Relaxed structures: SiGe3

Films of SiGe3 with (010) faces were cut to different thicknesses. Hydrogen caps every broken bond. Indices refer to the conventional cell of the ordered crystal (Imm2). On the hexagonal axes of the simpler crystal in which Ge and Si aren't told apart, (010) is of the type {0001}. The in-plane lattice was held at the bulk's, and all atoms relaxed.

SiGe3 (Imm2), relaxed in PBEsol (GPAW):
{"group": "Imm2", "cell": {"a": 3.96, "b": 13.064, "c": 6.848}, "sites": [["Ge", "4d", 0, 0.0947, 0.3297], ["Ge", "4d", 0, 0.1591, 0.6669], ["Ge", "4d", 0, 0.4056, 0.3368], ["Si", "4d", 0, 0.3441, 0.6667]]}

The (010) surface of SiGe3 (Imm2), 6.5 Å film, hydrogen-capped, relaxed in PBEsol (GPAW):
12
Lattice="3.9599 0 0 0 6.8482 0 0 0 20.1856" pbc="T T F"
H 1.98 1.175 6.542
H 0 4.533 6.534
Ge 1.98 1.124 8.105
Ge 0 4.583 8.097
Ge 0 2.283 8.922
Si 1.98 5.706 8.855
Si 0 2.282 11.331
Ge 1.98 5.707 11.264
Ge 1.98 1.159 12.089
Ge 0 4.548 12.081
H 0 4.599 13.643
H 1.98 1.109 13.652

The (010) surface of SiGe3 (Imm2), 13.1 Å film, hydrogen-capped, relaxed in PBEsol (GPAW):
20
Lattice="3.9599 0 0 0 6.8482 0 0 0 26.7186" pbc="T T F"
H 1.98 1.157 6.538
H 0 4.552 6.539
Ge 1.98 1.12 8.102
Ge 0 4.587 8.104
Ge 0 2.282 8.915
Si 1.98 5.707 8.866
Si 0 2.282 11.325
Ge 1.98 5.707 11.281
Ge 1.98 1.166 12.125
Ge 0 4.542 12.127
Ge 1.98 1.166 14.593
Ge 0 4.542 14.592
Si 0 2.282 15.393
Ge 1.98 5.707 15.437
Ge 0 2.282 17.804
Si 1.98 5.707 17.853
Ge 1.98 1.12 18.617
Ge 0 4.587 18.615
H 1.98 1.157 20.181
H 0 4.552 20.179

The (010) surface of SiGe3 (Imm2), 19.6 Å film, hydrogen-capped, relaxed in PBEsol (GPAW):
28
Lattice="3.9599 0 0 0 6.8482 0 0 0 33.2515" pbc="T T F"
H 1.98 1.157 6.537
H 0 4.552 6.54
Ge 1.98 1.12 8.101
Ge 0 4.587 8.104
Ge 0 2.281 8.914
Si 1.98 5.707 8.866
Si 0 2.282 11.325
Ge 1.98 5.708 11.282
Ge 1.98 1.167 12.127
Ge 0 4.542 12.126
Ge 1.98 1.165 14.598
Ge 0 4.541 14.592
Si 0 2.283 15.396
Ge 1.98 5.704 15.439
Ge 0 2.28 17.813
Si 1.98 5.707 17.856
Ge 1.98 1.117 18.659
Ge 0 4.589 18.653
Ge 1.98 1.118 21.125
Ge 0 4.591 21.125
Si 1.98 5.707 21.926
Ge 0 2.284 21.97
Ge 1.98 5.705 24.337
Si 0 2.283 24.386
Ge 1.98 1.163 25.147
Ge 0 4.545 25.151
H 1.98 1.128 26.712
H 0 4.581 26.715
